Relaxed structures from a DFT study of P on F's site in CaF2 (Fm-3m)

They can include metastable forms and reference structures, such as a clean host or a free molecule. Learned potentials proposed many of the starting structures, and made any amorphous part.

A periodic cell (Ca20F39P, charge +1, net moment 1 μB), relaxed in HSE06:
60
Lattice="-2.7192 5.4383 8.1575 8.1575 5.4383 2.7192 -8.1575 5.4383 -2.7192" pbc="T T T"
P -6.814 6.795 -0.891
Ca -2.642 2.612 -0.043
Ca -5.135 5.018 0.009
Ca -2.772 8.112 0.007
F -6.837 6.792 0.847
F -1.461 4.225 1.303
F 1.309 4.254 1.34
F 1.436 9.324 1.332
F -4.094 9.49 1.349
F 4.081 4.07 1.363
F -4.205 6.708 1.38
F -1.419 6.841 1.418
F 1.346 6.799 1.353
F -1.379 9.495 1.352
F -3.951 3.905 1.452
Ca 2.7 5.45 2.706
Ca 0.012 8.147 2.726
Ca -5.395 8.252 2.74
Ca -2.698 10.892 2.696
Ca -0.293 3.147 2.775
Ca -2.792 5.537 2.77
F 4.073 6.742 4.033
F 1.284 4.069 4.129
F 1.352 6.79 4.104
F 6.774 6.814 4.073
F -4.099 6.863 4.1
F -9.526 9.481 4.069
F -4.043 9.537 4.075
F 1.424 9.535 4.088
F -6.783 9.554 4.089
F -1.345 9.566 4.051
F -4.045 12.228 4.065
F -1.308 12.367 4.068
F -1.503 4.278 4.192
F -1.349 6.872 4.202
Ca -5.393 10.871 5.431
Ca -0.045 10.859 5.391
Ca -2.755 13.589 5.442
Ca -0.005 5.503 5.549
Ca 2.742 8.113 5.455
Ca -2.711 8.18 5.478
F 1.356 12.26 6.552
F -6.653 9.353 6.726
F -4.036 6.719 6.77
F 1.38 6.856 6.828
F -4.027 9.496 6.801
F -1.325 9.522 6.76
F 4.039 9.529 6.801
F 1.37 9.581 6.757
F -6.742 12.139 6.814
F -4.077 12.234 6.804
F -1.363 12.211 6.76
F -1.342 6.786 7.116
Ca 0.091 8.319 8.105
Ca -2.733 10.933 8.14
Ca 2.724 10.878 8.117
Ca 0.012 13.527 8.087
Ca -2.803 16.119 8.095
F 1.364 12.177 9.426
F 4.017 9.452 9.491

A periodic cell (Ca20F39P), relaxed in HSE06:
60
Lattice="-2.7192 5.4383 8.1575 8.1575 5.4383 2.7192 -8.1575 5.4383 -2.7192" pbc="T T T"
P -7.195 6.795 -1.357
F -4.308 6.792 -1.361
F -4.033 4.066 -1.32
Ca -2.637 2.725 -0.016
Ca -0.004 5.438 0.02
Ca -2.826 8.101 -0.022
Ca -5.442 5.308 0.075
F -0.924 1.355 1.34
F -1.395 6.804 1.302
F 1.364 6.799 1.348
F 1.39 9.312 1.303
F -1.404 9.511 1.266
F -4.048 4.022 1.371
F -1.374 4.076 1.425
F 1.377 4.304 1.436
F -4.121 6.759 1.372
F 4.118 6.816 1.402
F -4.068 9.498 1.374
F -6.848 6.948 1.632
Ca -2.736 5.473 2.718
Ca 2.78 5.496 2.726
Ca 0.009 8.165 2.67
Ca -2.681 10.828 2.73
Ca -5.414 8.182 2.785
Ca 0.004 3.04 3.016
F -1.327 6.843 3.963
F -9.457 9.395 3.982
F -1.402 12.304 4.017
F -4.067 6.807 4.096
F 4.293 6.788 4.091
F 1.443 6.861 4.07
F -6.79 9.535 4.123
F -4.057 9.536 4.101
F -1.345 9.541 4.052
F 1.348 9.523 4.097
F -4.098 12.196 4.057
F -1.451 4.225 4.186
F 1.446 4.231 4.195
Ca -2.702 8.154 5.424
Ca 2.748 8.161 5.441
Ca -0.008 10.917 5.416
Ca -2.765 13.52 5.39
Ca 0.049 5.519 5.455
Ca -5.484 10.871 5.452
F -1.34 6.796 6.558
F 1.371 9.56 6.745
F -4.084 6.7 6.801
F 1.384 6.848 6.815
F -4.06 9.482 6.802
F 4.068 9.513 6.763
F -1.376 9.557 6.763
F -4.174 12.178 6.786
F -1.408 12.21 6.766
F 1.367 12.228 6.896
Ca -2.758 15.989 7.866
Ca -0.022 8.287 8.061
Ca 2.702 10.867 8.135
Ca 0.024 13.549 8.16
F 3.97 9.347 9.386
F 1.348 9.533 9.498

A periodic cell (Ca20F39P, charge -1, net moment 1 μB), relaxed in HSE06:
60
Lattice="-2.7192 5.4383 8.1575 8.1575 5.4383 2.7192 -8.1575 5.4383 -2.7192" pbc="T T T"
P -6.795 6.797 -1.363
F -4.042 4.065 -1.33
Ca -2.709 2.705 -0.01
Ca -2.726 8.144 0.002
Ca -5.311 5.356 0.132
F -1.348 6.801 1.306
F -1.394 9.505 1.326
F -4.001 4.009 1.422
F -1.369 4.114 1.382
F 1.357 4.187 1.358
F -4.043 6.787 1.398
F 1.364 6.801 1.357
F 4.075 6.798 1.406
F 1.358 9.411 1.354
F -4.1 9.494 1.354
F -6.776 6.799 1.64
Ca 2.692 5.418 2.709
Ca -2.708 5.464 2.73
Ca -5.446 8.175 2.746
Ca 0.006 8.178 2.689
Ca -2.747 10.864 2.706
Ca -0.131 2.809 2.838
F -1.373 6.838 3.95
F 1.33 4.094 4.112
F -1.424 4.153 4.149
F -4.077 6.809 4.077
F 1.312 6.799 4.066
F 3.956 6.758 4.088
F 6.514 6.799 4.09
F -9.543 9.495 4.066
F -6.798 9.544 4.099
F -4.075 9.519 4.076
F -1.355 9.545 4.053
F 1.389 9.486 4.083
F -4.074 12.231 4.075
F -1.397 12.255 4.106
Ca 0.01 5.457 5.442
Ca 2.739 8.137 5.422
Ca -2.704 8.174 5.406
Ca -5.405 10.864 5.445
Ca -0.003 10.898 5.426
Ca -2.731 13.575 5.447
F -1.351 6.821 6.509
F 1.428 9.589 6.718
F -4.102 6.783 6.754
F 1.409 6.815 6.763
F -4.053 9.493 6.797
F -1.327 9.543 6.759
F 4.082 9.519 6.796
F -6.511 12.232 6.783
F -3.952 12.198 6.781
F -1.307 12.244 6.803
F 1.375 12.277 6.92
Ca 0.13 8.243 8.025
Ca 2.711 10.901 8.14
Ca -2.687 10.862 8.16
Ca -0.002 13.618 8.183
F 4.008 9.448 9.45
F 1.369 9.549 9.483
Ca 5.316 10.793 10.748

A periodic cell (Ca20F39P, charge -2), relaxed in HSE06:
60
Lattice="-2.7192 5.4383 8.1575 8.1575 5.4383 2.7192 -8.1575 5.4383 -2.7192" pbc="T T T"
F -4.057 4.083 -1.32
Ca -5.552 5.543 -0.119
Ca -2.731 2.63 0.029
Ca -2.731 8.063 0.045
Ca -0.189 10.652 0.078
Ca -0.024 5.207 0.213
P 1.107 1.837 0.941
F 1.456 6.83 1.188
F -4.175 4.082 1.326
F -1.424 6.649 1.321
F -4.109 6.77 1.343
F 4.129 6.791 1.399
F 1.322 9.408 1.385
F -4.061 9.464 1.369
F -1.607 3.849 1.506
F -6.778 6.82 1.517
F -1.393 9.249 1.46
F -6.661 9.517 1.66
F 0.56 4.911 2.302
Ca -2.768 5.372 2.718
Ca -0.003 8.026 2.749
Ca 2.687 5.421 2.761
Ca -5.382 8.104 2.809
Ca -2.751 10.789 2.758
Ca -0.002 2.891 3.032
F 6.253 6.278 3.713
F -4.078 6.727 4.047
F -1.476 6.736 3.964
F 1.309 9.53 4.02
F -1.369 12.222 3.972
F 1.37 6.817 4.056
F 3.909 6.783 4.148
F -1.37 9.532 4.13
F -9.533 9.719 4.112
F -3.955 12.168 4.142
F -4.021 9.42 4.161
F -6.752 9.518 4.192
F -1.416 4.135 4.267
Ca 2.715 8.19 5.365
Ca 0.011 10.912 5.418
Ca 0.077 5.499 5.47
Ca -5.309 10.794 5.508
Ca -2.712 13.559 5.462
Ca -2.535 8.152 5.596
F -0.439 7.604 5.974
F -3.908 6.656 6.635
F -1.172 12.485 6.619
F 1.539 9.666 6.672
F 1.699 6.682 6.784
F 4.101 9.438 6.804
F -6.551 12.222 6.758
F -4.046 9.398 6.88
F -1.247 9.843 6.943
F -3.889 12.101 6.863
F 1.421 12.268 6.904
Ca 0.436 8.182 7.935
Ca 2.77 10.906 8.166
Ca 0.022 13.654 8.158
F 3.978 9.35 9.496
F 1.32 9.585 9.497

A periodic cell (Ca20F39P, charge +6), relaxed in DD-RSH-CAM:
60
Lattice="-2.7192 5.4383 8.1575 8.1575 5.4383 2.7192 -8.1575 5.4383 -2.7192" pbc="T T T"
F -4.189 4.131 -1.338
F -6.837 5.249 -1.347
P -6.837 6.819 -1.347
F -5.258 6.819 -1.328
Ca -2.707 2.782 -0.148
Ca -0.229 5.617 -0.039
F -6.857 6.817 0.232
Ca -2.806 8.223 0.172
Ca -5.137 5.09 0.367
F -0.258 1.383 1.353
F 1.321 2.951 1.372
F -1.243 4.119 1.381
F 3.886 4.113 1.37
F -4.218 6.795 1.35
F 1.324 6.816 1.372
F -4.105 9.574 1.401
F -1.324 9.57 1.362
F -3.834 3.933 1.519
F -1.473 6.855 1.527
Ca 2.874 5.616 2.786
Ca -5.397 8.275 2.753
Ca -2.777 10.797 2.809
Ca -2.769 5.537 2.89
Ca -0.089 8.02 2.923
Ca -0.393 3.108 3.074
F 1.328 9.52 3.935
F 1.314 4.066 4.019
F 4.424 6.785 4.014
F -1.376 12.277 3.99
F -4.114 6.893 4.09
F -6.804 9.498 4.081
F -4.115 9.536 4.092
F -1.425 9.499 4.101
F -4.116 12.179 4.091
F 1.477 6.781 4.168
F -9.559 9.521 4.248
F -1.547 4.263 4.376
F -1.318 6.85 4.474
Ca -2.833 8.275 5.431
Ca -5.453 10.797 5.374
Ca -0.195 10.85 5.401
Ca -2.917 13.534 5.437
Ca 0.122 5.411 5.502
Ca 2.842 8.098 5.465
F 1.246 12.288 6.429
F 1.473 9.701 6.529
F -1.55 12.22 6.735
F -4.014 6.795 6.83
F 4.043 9.537 6.809
F -4.126 9.574 6.784
F 1.302 6.838 6.913
F -1.388 9.505 6.884
F -4.497 12.223 6.888
Ca 0.319 8.544 7.83
F -1.379 6.816 7.951
Ca 2.697 10.976 8.009
Ca 0.017 13.459 7.979
F 3.759 9.372 9.379
F 1.398 12.29 9.374
Ca 5.062 10.529 10.533

A periodic cell (Ca20F39P, charge +5, net moment 1 μB), relaxed in DD-RSH-CAM:
60
Lattice="-2.7192 5.4383 8.1575 8.1575 5.4383 2.7192 -8.1575 5.4383 -2.7192" pbc="T T T"
F -5.058 6.995 -1.196
P -5.814 8.136 -0.31
Ca -2.571 2.729 -0.118
Ca -5.267 4.98 0.123
Ca -2.573 8.176 0.258
F -6.699 6.993 0.44
F 1.24 2.79 1.295
F -1.27 4.175 1.302
F -4.133 6.731 1.297
F -4.115 9.592 1.319
F -3.88 3.99 1.423
F 1.402 6.698 1.397
F 1.404 9.587 1.399
F -1.32 6.84 1.457
F -1.311 9.509 1.454
F 3.181 3.825 1.579
Ca -0.658 2.739 2.757
Ca -2.653 5.502 2.774
Ca 2.893 5.882 2.843
Ca -5.23 8.178 2.85
Ca 0.043 8.165 2.824
Ca -2.646 10.847 2.774
F 1.517 3.832 3.236
F -6.756 9.509 3.833
F 6.899 6.738 4.017
F -3.976 6.85 4.044
F 4.276 6.899 4.136
F -9.601 9.502 4.11
F -3.974 9.502 4.055
F -3.99 12.22 4.12
F -1.338 4.153 4.182
F -1.289 6.831 4.178
F 1.432 6.759 4.218
F -1.291 9.512 4.172
F 1.429 9.557 4.224
F -1.336 12.201 4.181
Ca -5.316 10.776 5.317
Ca -2.682 8.171 5.459
Ca 2.888 8.165 5.54
Ca -0.088 10.87 5.536
Ca -2.829 13.608 5.537
Ca -0.086 5.476 5.55
F 1.395 12.281 6.542
F -4.018 6.79 6.742
F -6.718 9.544 6.697
F -4.02 9.551 6.742
F 4.168 9.56 6.837
F -1.445 12.28 6.828
F -1.371 6.754 6.927
F 1.463 6.753 6.881
F -1.376 9.6 6.914
F 1.463 9.608 6.88
F -4.376 12.262 6.854
Ca 0.07 8.182 7.604
Ca 2.85 11.013 8.029
Ca -2.845 11.028 8.084
Ca -0.015 13.605 8.071
Ca -2.834 16.196 8.085
F 1.434 12.217 9.417
F 3.792 9.525 9.571

A periodic cell (Ca20F39P, charge +4), relaxed in DD-RSH-CAM:
60
Lattice="-2.7192 5.4383 8.1575 8.1575 5.4383 2.7192 -8.1575 5.4383 -2.7192" pbc="T T T"
F -5.104 6.863 -1.246
P -5.662 7.923 -0.181
Ca -2.576 2.678 -0.077
Ca -5.297 4.864 0.097
Ca -2.612 8.314 0.154
F -6.731 6.848 0.347
F -4.268 6.657 1.197
F 3.819 3.862 1.328
F -1.292 4.214 1.329
F -3.902 3.934 1.431
F 1.337 6.586 1.4
F -1.44 6.893 1.414
F 1.408 9.49 1.354
F -4.018 9.602 1.431
F -1.279 9.566 1.413
F 1.442 3.031 1.474
Ca -0.525 2.88 2.834
Ca -2.752 5.514 2.757
Ca 2.853 5.637 2.814
Ca 0.002 8.118 2.789
Ca -5.34 8.293 2.841
Ca -2.621 10.881 2.769
F 1.231 3.909 3.898
F -4.078 6.863 4.021
F -6.771 9.549 4.015
F 4.244 6.817 4.071
F 7.002 6.832 4.051
F -9.543 9.512 4.088
F -3.991 9.525 4.086
F -1.324 9.508 4.147
F 1.364 9.507 4.144
F -3.983 12.223 4.102
F -1.527 4.188 4.185
F -1.325 6.815 4.15
F 1.449 6.768 4.161
F -1.307 12.25 4.16
Ca -5.322 10.786 5.343
Ca -2.7 8.154 5.45
Ca -0.026 5.432 5.466
Ca 2.852 8.11 5.495
Ca -0.12 10.865 5.506
Ca -2.833 13.646 5.504
F 1.32 12.309 6.531
F -4.036 6.776 6.738
F -6.694 9.503 6.732
F 1.43 9.634 6.707
F -4.032 9.535 6.771
F 4.054 9.548 6.819
F -4.408 12.287 6.831
F -1.495 12.283 6.816
F -1.323 6.793 6.93
F 1.474 6.786 6.875
F -1.395 9.607 6.913
Ca 0.123 8.266 7.678
Ca -2.895 11.042 8.083
Ca 2.754 10.954 8.06
Ca -0.013 13.568 8.066
F 1.378 12.211 9.439
F 3.955 9.554 9.544
Ca 5.391 10.797 10.79

A periodic cell (Ca20F39P, charge +3, net moment 1 μB), relaxed in DD-RSH-CAM:
60
Lattice="-2.7192 5.4383 8.1575 8.1575 5.4383 2.7192 -8.1575 5.4383 -2.7192" pbc="T T T"
F -6.076 6.253 -1.807
Ca -2.592 2.71 -0.052
Ca -5.403 4.933 -0.065
P -5.477 7.888 -0.143
Ca -2.539 8.408 0.112
F -6.625 6.987 0.547
F -4.305 6.724 1.303
F -3.989 4.004 1.359
F -1.317 4.209 1.355
F 1.287 6.38 1.434
F -1.464 6.909 1.364
F 1.417 9.142 1.384
F -3.962 9.612 1.445
F -1.211 9.63 1.421
F 1.58 3.214 1.632
Ca -2.793 5.513 2.735
Ca 2.851 5.613 2.828
Ca -0.015 8.085 2.785
Ca -2.581 10.922 2.77
Ca -0.408 2.918 2.856
Ca -5.349 8.289 2.852
F 1.261 4.057 4.049
F -1.354 6.782 4.05
F -6.751 9.53 4.05
F 4.245 6.839 4.086
F -4.106 6.858 4.069
F 7.022 6.881 4.09
F -9.475 9.519 4.08
F -3.99 9.547 4.073
F 1.335 9.592 4.126
F -3.955 12.251 4.095
F -1.528 4.181 4.162
F 1.45 6.843 4.151
F -1.341 9.5 4.161
F -1.233 12.261 4.171
Ca -5.321 10.806 5.335
Ca -0.002 5.445 5.443
Ca -2.718 8.143 5.429
Ca -10.752 10.885 5.396
Ca 2.823 8.163 5.486
Ca -0.111 10.804 5.549
Ca -2.788 13.663 5.49
F 1.327 12.263 6.56
F -1.34 6.845 6.665
F -6.664 9.523 6.719
F -4.048 6.79 6.787
F -4.032 9.545 6.759
F 1.374 9.535 6.756
F 4.04 9.562 6.813
F -4.399 12.314 6.808
F -1.496 12.268 6.828
F 1.489 6.771 6.861
F -1.391 9.565 6.981
Ca 0.063 8.117 7.808
Ca 0.028 13.551 8.041
Ca 2.73 10.902 8.129
Ca -2.904 11.013 8.085
F 1.303 9.486 9.484
F 1.363 12.265 9.462
F 4.103 9.589 9.55

A periodic cell (Ca20F39P, charge +2), relaxed in DD-RSH-CAM:
60
Lattice="-2.7192 5.4383 8.1575 8.1575 5.4383 2.7192 -8.1575 5.4383 -2.7192" pbc="T T T"
F -4.288 6.761 -1.297
P -7.029 6.832 -1.231
Ca -2.676 2.706 -0.093
Ca -5.269 5.081 0.009
Ca -0.04 5.489 0.011
Ca -2.835 8.104 0.022
F -6.969 6.765 0.436
F 1.341 6.82 1.348
F 1.396 9.304 1.319
F -1.396 9.558 1.329
F -0.536 1.366 1.431
F -4.025 3.943 1.379
F -1.452 4.105 1.362
F 4.08 4.104 1.375
F -4.293 6.71 1.426
F -1.463 6.826 1.413
F -4.091 9.488 1.402
F 1.302 4.347 1.471
Ca 2.778 5.509 2.725
Ca 0.001 8.128 2.732
Ca -2.818 5.519 2.768
Ca -5.37 8.266 2.832
Ca -2.737 10.793 2.788
Ca -0.15 3.286 2.895
F 4.372 6.734 4.024
F -9.479 9.387 3.993
F -1.321 12.377 3.985
F 1.459 6.82 4.108
F -4.049 9.527 4.148
F -1.362 9.539 4.087
F -6.783 9.569 4.138
F 1.37 9.572 4.093
F -4.079 12.198 4.056
F 1.359 4.102 4.227
F -1.494 4.302 4.192
F -4.086 6.843 4.174
F -1.312 6.872 4.18
Ca -0.088 10.842 5.424
Ca -2.768 13.531 5.383
Ca -2.694 8.139 5.526
Ca 2.75 8.154 5.466
Ca -5.448 10.88 5.461
Ca 0.026 5.533 5.561
F 1.317 12.277 6.516
F -1.427 12.177 6.742
F -6.713 9.426 6.769
F -4.041 9.48 6.821
F -1.337 9.514 6.815
F 4.046 9.52 6.776
F 1.375 9.61 6.764
F -4.182 12.199 6.826
F -4.064 6.657 6.926
F 1.377 6.896 6.851
F -1.379 6.749 6.994
Ca -2.751 15.9 7.949
Ca 0.105 8.358 8.096
Ca 2.736 10.869 8.14
Ca 0.002 13.511 8.08
F 3.997 9.359 9.426
F 1.377 12.225 9.41

A periodic cell (Ca20F39P, charge +1, net moment 1 μB), relaxed in DD-RSH-CAM:
60
Lattice="-2.7192 5.4383 8.1575 8.1575 5.4383 2.7192 -8.1575 5.4383 -2.7192" pbc="T T T"
P -6.815 6.798 -0.847
Ca -2.646 2.609 -0.048
Ca -5.112 5.007 0.013
Ca -2.764 8.116 0.003
F -6.845 6.792 0.851
F -1.464 4.231 1.306
F 1.302 4.256 1.344
F 1.444 9.325 1.336
F -1.372 9.502 1.346
F 4.075 4.06 1.358
F -4.207 6.705 1.382
F -1.422 6.845 1.417
F 1.345 6.8 1.352
F -4.096 9.485 1.35
F -3.945 3.895 1.454
Ca 2.698 5.448 2.702
Ca 0.013 8.151 2.721
Ca -2.701 10.893 2.691
Ca -0.312 3.158 2.781
Ca -2.795 5.54 2.771
Ca -5.391 8.258 2.752
F 4.059 6.738 4.032
F 1.275 4.065 4.13
F 1.347 6.791 4.102
F 6.744 6.808 4.067
F -4.101 6.863 4.1
F -9.527 9.481 4.071
F -4.04 9.538 4.075
F 1.433 9.539 4.087
F -6.78 9.558 4.089
F -1.341 9.573 4.05
F -4.043 12.23 4.065
F -1.306 12.375 4.073
F -1.51 4.287 4.194
F -1.352 6.878 4.196
Ca -5.384 10.871 5.433
Ca -0.05 10.854 5.404
Ca -2.756 13.592 5.445
Ca -0.006 5.504 5.545
Ca 2.743 8.111 5.455
Ca -2.713 8.182 5.473
F 1.355 12.262 6.554
F -6.648 9.346 6.725
F -4.039 6.722 6.767
F 1.381 6.854 6.825
F -4.024 9.495 6.801
F -1.324 9.516 6.759
F 4.036 9.531 6.799
F 1.366 9.579 6.758
F -6.707 12.128 6.82
F -4.062 12.236 6.802
F -1.359 12.208 6.764
F -1.337 6.783 7.092
Ca 0.094 8.312 8.091
Ca -2.734 10.933 8.142
Ca 2.723 10.872 8.117
Ca 0.011 13.528 8.088
Ca -2.808 16.126 8.078
F 1.362 12.171 9.424
F 4.018 9.455 9.489

A periodic cell (Ca20F39P), relaxed in DD-RSH-CAM:
60
Lattice="-2.7192 5.4383 8.1575 8.1575 5.4383 2.7192 -8.1575 5.4383 -2.7192" pbc="T T T"
P -7.228 6.789 -1.353
F -4.282 6.789 -1.362
F -4.025 4.06 -1.324
Ca -2.642 2.725 -0.018
Ca -0.002 5.438 0.022
Ca -2.825 8.093 -0.023
Ca -5.421 5.292 0.057
F -0.909 1.35 1.333
F -1.399 6.8 1.3
F 1.364 6.798 1.345
F 1.399 9.286 1.302
F -1.405 9.505 1.26
F -4.053 4.022 1.369
F -1.377 4.075 1.435
F 1.377 4.328 1.445
F -4.131 6.753 1.372
F 4.116 6.813 1.405
F -4.07 9.494 1.373
F -6.879 6.988 1.674
Ca -2.738 5.476 2.715
Ca 2.778 5.5 2.725
Ca 0.015 8.163 2.665
Ca -2.69 10.824 2.733
Ca -5.418 8.188 2.792
Ca 0 3.054 3.035
F -1.327 6.848 3.95
F -9.474 9.394 3.986
F -1.341 9.546 4.048
F -1.418 12.312 4.016
F -4.065 6.807 4.094
F 4.294 6.783 4.088
F 1.444 6.868 4.073
F -6.792 9.538 4.126
F -4.057 9.534 4.101
F 1.363 9.536 4.096
F -4.101 12.199 4.058
F -1.449 4.231 4.188
F 1.437 4.247 4.198
Ca -2.699 8.159 5.419
Ca 2.751 8.161 5.441
Ca -0.006 10.925 5.415
Ca -2.768 13.514 5.387
Ca 0.051 5.524 5.459
Ca -5.478 10.868 5.454
F -1.333 6.802 6.524
F 1.369 9.556 6.749
F -4.084 6.686 6.798
F 1.386 6.85 6.811
F -4.055 9.473 6.809
F 4.066 9.514 6.762
F -1.362 9.556 6.764
F -4.164 12.175 6.782
F -1.404 12.208 6.763
F 1.37 12.225 6.912
Ca -2.768 15.973 7.862
Ca -0.017 8.282 8.061
Ca 2.699 10.869 8.136
Ca 0.024 13.545 8.16
F 3.975 9.346 9.383
F 1.349 9.531 9.494

A periodic cell (Ca20F39P, charge -1, net moment 1 μB), relaxed in DD-RSH-CAM:
60
Lattice="-2.7192 5.4383 8.1575 8.1575 5.4383 2.7192 -8.1575 5.4383 -2.7192" pbc="T T T"
P -6.79 6.801 -1.371
F -4.035 4.056 -1.32
Ca -2.705 2.697 -0.007
Ca -2.731 8.134 0
Ca -5.295 5.342 0.148
F -1.348 6.8 1.298
F -1.405 9.495 1.317
F -3.998 4.005 1.43
F -1.373 4.122 1.389
F 1.355 4.213 1.36
F -4.034 6.774 1.407
F 1.364 6.8 1.356
F 4.076 6.797 1.414
F 1.356 9.386 1.351
F -4.103 9.488 1.352
F -6.771 6.795 1.682
Ca 2.687 5.423 2.71
Ca -2.703 5.469 2.734
Ca 0.008 8.175 2.682
Ca -2.75 10.866 2.704
Ca -5.448 8.172 2.75
Ca -0.149 2.826 2.854
F -1.378 6.846 3.933
F 1.32 4.102 4.121
F -4.076 6.807 4.077
F 1.303 6.799 4.067
F 3.937 6.753 4.094
F 6.475 6.798 4.091
F -9.551 9.489 4.061
F -6.799 9.549 4.102
F -4.076 9.52 4.075
F 1.397 9.477 4.087
F -1.352 9.55 4.051
F -4.073 12.233 4.075
F -1.403 12.266 4.115
F -1.43 4.159 4.154
Ca 0.007 5.465 5.447
Ca 2.74 8.131 5.421
Ca -2.704 8.176 5.401
Ca -5.401 10.865 5.448
Ca 0.001 10.905 5.423
Ca -2.733 13.572 5.448
F -1.347 6.828 6.468
F -4.108 6.771 6.746
F 1.433 9.593 6.715
F 1.418 6.823 6.757
F -4.052 9.488 6.798
F 4.08 9.52 6.795
F -1.317 9.552 6.752
F -6.47 12.23 6.784
F -3.933 12.193 6.774
F -1.299 12.246 6.802
F 1.38 12.284 6.938
Ca 0.144 8.254 8.006
Ca 2.707 10.907 8.137
Ca -2.683 10.865 8.159
Ca -0.003 13.615 8.188
F 4 9.442 9.442
F 1.371 9.555 9.475
Ca 5.296 10.773 10.733

A periodic cell (Ca20F39P, charge -2), relaxed in DD-RSH-CAM:
60
Lattice="-2.7192 5.4383 8.1575 8.1575 5.4383 2.7192 -8.1575 5.4383 -2.7192" pbc="T T T"
F -4.057 4.087 -1.311
Ca -5.544 5.521 -0.098
Ca -2.726 2.629 0.037
Ca -2.73 8.063 0.052
Ca -0.2 10.628 0.062
Ca -0.037 5.191 0.225
P 1.096 1.839 0.973
F 1.457 6.82 1.179
F -4.175 4.087 1.339
F -1.424 6.641 1.325
F -4.109 6.771 1.335
F 4.133 6.8 1.409
F 1.324 9.386 1.39
F -4.062 9.465 1.375
F -1.612 3.866 1.514
F -6.779 6.829 1.548
F -1.386 9.233 1.456
F -6.666 9.53 1.675
F 0.583 4.906 2.302
Ca -2.769 5.382 2.727
Ca 0 8.027 2.746
Ca -2.745 10.79 2.748
Ca 2.697 5.435 2.769
Ca -5.383 8.11 2.813
Ca 0.011 2.912 3.06
F 6.187 6.205 3.628
F -4.092 6.716 4.024
F -1.474 6.752 3.961
F 1.315 9.533 4.029
F -1.371 12.236 3.958
F 1.365 6.822 4.058
F -1.363 9.538 4.118
F -9.533 9.71 4.11
F -3.948 12.154 4.148
F 3.903 6.799 4.16
F -4.016 9.422 4.157
F -6.748 9.524 4.202
F -1.415 4.145 4.271
Ca 2.711 8.198 5.367
Ca 0.008 10.918 5.416
Ca 0.08 5.507 5.48
Ca -5.305 10.798 5.504
Ca -2.712 13.553 5.455
Ca -2.532 8.169 5.588
F -0.459 7.585 6
F -3.891 6.646 6.601
F -1.133 12.514 6.585
F 1.524 9.657 6.683
F -6.523 12.232 6.749
F 1.702 6.699 6.783
F 4.096 9.435 6.804
F -4.061 9.394 6.879
F -1.289 9.857 6.899
F -3.872 12.092 6.864
F 1.435 12.27 6.918
Ca 0.433 8.173 7.945
Ca 2.768 10.907 8.166
Ca 0.028 13.652 8.16
F 3.978 9.336 9.492
F 1.323 9.593 9.488

A periodic cell (Ca20F39P, charge +1, net moment 1 μB), relaxed in HSE06:
60
Lattice="-2.7192 5.4383 8.1575 8.1575 5.4383 2.7192 -8.1575 5.4383 -2.7192" pbc="T T T"
P -7.266 6.8 -1.375
F -4.04 4.074 -1.325
F -4.396 6.81 -1.342
Ca -2.672 2.737 -0.045
Ca -0.007 5.449 0.012
Ca -2.83 8.093 -0.005
Ca -5.386 5.276 0.091
F -0.847 1.365 1.32
F 1.366 6.796 1.346
F 1.379 9.342 1.309
F -1.41 9.527 1.284
F -4.038 4.015 1.369
F -1.368 4.06 1.424
F 1.387 4.271 1.436
F -4.109 6.74 1.38
F -1.385 6.806 1.352
F -6.814 6.895 1.415
F -4.089 9.48 1.374
Ca -2.736 5.483 2.742
Ca 2.79 5.508 2.731
Ca 0.013 8.146 2.7
Ca -5.431 8.163 2.765
Ca -2.74 10.783 2.763
Ca -0.009 3.139 3.022
F -9.461 9.371 3.977
F -1.38 12.326 3.952
F -4.065 6.806 4.113
F 4.324 6.774 4.076
F -1.314 6.853 4.073
F 1.451 6.857 4.084
F -6.801 9.538 4.13
F -4.075 9.497 4.115
F -1.349 9.544 4.064
F 1.356 9.526 4.081
F -4.1 12.172 4.058
F 1.431 4.243 4.224
F -1.452 4.253 4.207
Ca 2.76 8.156 5.443
Ca -5.478 10.854 5.447
Ca -0.007 10.922 5.386
Ca -2.77 13.497 5.365
Ca 0.043 5.546 5.516
Ca -2.696 8.142 5.46
F 1.385 9.582 6.736
F -1.418 12.193 6.738
F -4.068 6.667 6.849
F -1.354 6.782 6.774
F 1.387 6.876 6.841
F -4.051 9.468 6.813
F -1.352 9.539 6.779
F 4.076 9.505 6.758
F -4.202 12.162 6.808
F 1.354 12.238 6.799
Ca -2.775 15.887 7.865
Ca 0.063 8.354 8.073
Ca 2.715 10.884 8.121
Ca 0.018 13.539 8.144
F 3.966 9.317 9.373
F 1.369 9.553 9.508
F 1.397 12.262 9.514

A periodic cell (Ca20F39P, charge +2), relaxed in r2SCAN:
60
Lattice="-2.7192 5.4383 8.1575 8.1575 5.4383 2.7192 -8.1575 5.4383 -2.7192" pbc="T T T"
F -4.327 6.767 -1.314
P -7.039 6.803 -1.225
Ca -2.655 2.7 -0.078
Ca -5.275 5.076 0.007
Ca -0.036 5.49 0.002
Ca -2.84 8.107 0.021
F -6.965 6.739 0.516
F 1.395 9.316 1.316
F -1.395 9.537 1.335
F -0.622 1.342 1.426
F -4.006 3.952 1.388
F -1.441 4.116 1.357
F 4.085 4.113 1.378
F 1.329 4.319 1.44
F -4.29 6.716 1.406
F -1.455 6.822 1.407
F 1.35 6.815 1.35
F -4.081 9.504 1.397
Ca 2.782 5.507 2.735
Ca -0.005 8.126 2.735
Ca -2.812 5.514 2.768
Ca -5.368 8.263 2.814
Ca -2.717 10.81 2.782
Ca -0.145 3.273 2.896
F 4.34 6.755 4.043
F -9.47 9.392 3.993
F -1.32 12.373 3.981
F 1.436 6.813 4.111
F -4.043 9.53 4.145
F -1.357 9.525 4.084
F 1.371 9.547 4.09
F -6.784 9.561 4.126
F -4.081 12.194 4.059
F 1.377 4.117 4.212
F -1.499 4.295 4.208
F -4.085 6.849 4.161
F -1.325 6.857 4.182
Ca -0.073 10.856 5.395
Ca -2.774 13.536 5.386
Ca -2.702 8.148 5.523
Ca 2.756 8.146 5.462
Ca -5.452 10.88 5.456
Ca 0.026 5.531 5.566
F 1.335 12.264 6.537
F 1.377 9.608 6.744
F -1.418 12.188 6.737
F -6.711 9.416 6.759
F -4.047 9.495 6.819
F -1.346 9.533 6.804
F 4.047 9.52 6.778
F -4.184 12.212 6.825
F -4.048 6.66 6.908
F 1.374 6.898 6.859
F -1.378 6.77 7.048
Ca -2.752 15.901 7.959
Ca 0.095 8.383 8.1
Ca 2.73 10.877 8.125
Ca 0.017 13.51 8.08
F 3.98 9.363 9.427
F 1.388 12.226 9.431
